Relaxed structures: BiSb3SeTe5

In BiSb3SeTe5, one Se atom in 4 was replaced by P, S or I. All runs used one cell of 40 atoms, in which the atoms and the lattice relaxed.

P substituting for Se in BiSb3SeTe5 (Cm), 1 in 4, relaxed in PBE+D3(BJ):
40
Lattice="8.4504 0.0001 -0.0001 -4.2251 7.3184 0.0001 -4.2256 -2.4393 19.788" pbc="T T T"
Sb 2.046 1.181 1.633
Sb 6.403 1.182 1.634
Sb 4.225 4.956 1.633
Sb 0 4.879 1.736
Te 0 2.424 3.423
Te 4.225 2.439 3.368
Te -2.126 6.107 3.423
Te 2.126 6.107 3.423
Te 4.225 0.015 6.041
Te -2.126 3.652 6.041
Te 2.126 3.652 6.041
Te 0 0 6.057
Bi 0 4.879 7.847
Bi -2.113 1.22 7.877
Bi 2.113 1.22 7.877
Bi -4.225 4.879 7.877
Te -2.114 -1.22 9.983
Te 2.114 -1.22 9.982
Te -4.225 2.439 9.984
Te 0 2.441 9.983
Sb 0 0 11.987
Sb 4.225 0 11.967
Sb -2.112 3.659 11.968
Sb 2.113 3.659 11.968
Te -2.123 1.226 13.709
Te 2.123 1.226 13.709
Te -4.225 4.867 13.709
Te 0 4.879 13.695
Te -2.125 -1.227 16.324
Te 2.124 -1.226 16.324
Te 0 2.454 16.324
Te -4.225 2.439 16.374
Sb -0.001 0 18.022
Sb -4.226 -0.076 18.109
Sb -6.406 3.698 18.11
Sb -2.047 3.698 18.109
Se -2.113 1.22 19.766
Se 2.112 1.22 19.766
Se -4.226 4.879 19.767
P 0 4.879 19.765

S substituting for Se in BiSb3SeTe5 (Cm), 1 in 4, relaxed in PBE+D3(BJ):
40
Lattice="8.501 0.0001 -0.0002 -4.2504 7.3622 0.0002 -4.251 -2.4539 19.7817" pbc="T T T"
Sb 2.096 1.21 1.662
Sb 6.405 1.21 1.661
Sb 0 4.908 1.707
Sb 4.25 4.942 1.662
Te 4.25 2.454 3.336
Te 0 2.445 3.408
Te -2.133 6.14 3.408
Te 2.133 6.14 3.408
Te 0 0 6.089
Te 4.25 0.004 6.081
Te -2.129 3.679 6.081
Te 2.128 3.679 6.082
Bi -2.126 1.227 7.893
Bi 2.126 1.227 7.893
Bi -4.251 4.908 7.893
Bi 0 4.908 7.883
Te -2.126 -1.227 9.981
Te 2.125 -1.227 9.981
Te -4.251 2.454 9.982
Te 0 2.455 9.981
Sb 0 0 11.958
Sb 4.25 0.001 11.952
Sb -2.126 3.681 11.952
Sb 2.126 3.681 11.951
Te -2.128 1.229 13.671
Te 2.128 1.229 13.671
Te -4.251 4.905 13.671
Te 0 4.908 13.664
Te -2.134 -1.232 16.323
Te 2.133 -1.231 16.323
Te 0 2.463 16.323
Te -4.251 2.454 16.397
Sb 0 0 18.023
Sb -4.251 -0.033 18.075
Sb -6.405 3.698 18.075
Sb -2.097 3.698 18.075
Se -2.126 1.228 19.755
Se 2.126 1.227 19.755
Se -4.251 4.908 19.755
S -0.001 4.909 19.756

I substituting for Se in BiSb3SeTe5 (Cm), 1 in 4, relaxed in PBE+D3(BJ):
{"group": "R3m", "cell": {"a": 8.581, "c": 59.389}, "sites": [["Bi", "3a", 0, 0, 0.1994], ["Bi", "9b", 0.1668, 0.3337, 0.5335], ["I", "3a", 0, 0, 0.0004], ["Sb", "3a", 0, 0, 0.3052], ["Sb", "3a", 0, 0, 0.6956], ["Sb", "3a", 0, 0, 0.7994], ["Sb", "9b", 0.0004, 0.5002, 0.7989], ["Sb", "9b", 0.0161, 0.508, 0.3021], ["Sb", "9b", 0.1747, 0.3494, 0.0321], ["Se", "9b", 0.1667, 0.3334, 0.3338], ["Te", "3a", 0, 0, 0.1034], ["Te", "3a", 0, 0, 0.3953], ["Te", "3a", 0, 0, 0.4985], ["Te", "3a", 0, 0, 0.6055], ["Te", "3a", 0, 0, 0.897], ["Te", "9b", 0.0002, 0.5001, 0.4985], ["Te", "9b", 0.0024, 0.5012, 0.8967], ["Te", "9b", 0.0039, 0.502, 0.3922], ["Te", "9b", 0.1677, 0.3354, 0.4371], ["Te", "9b", 0.1687, 0.3375, 0.9421]]}
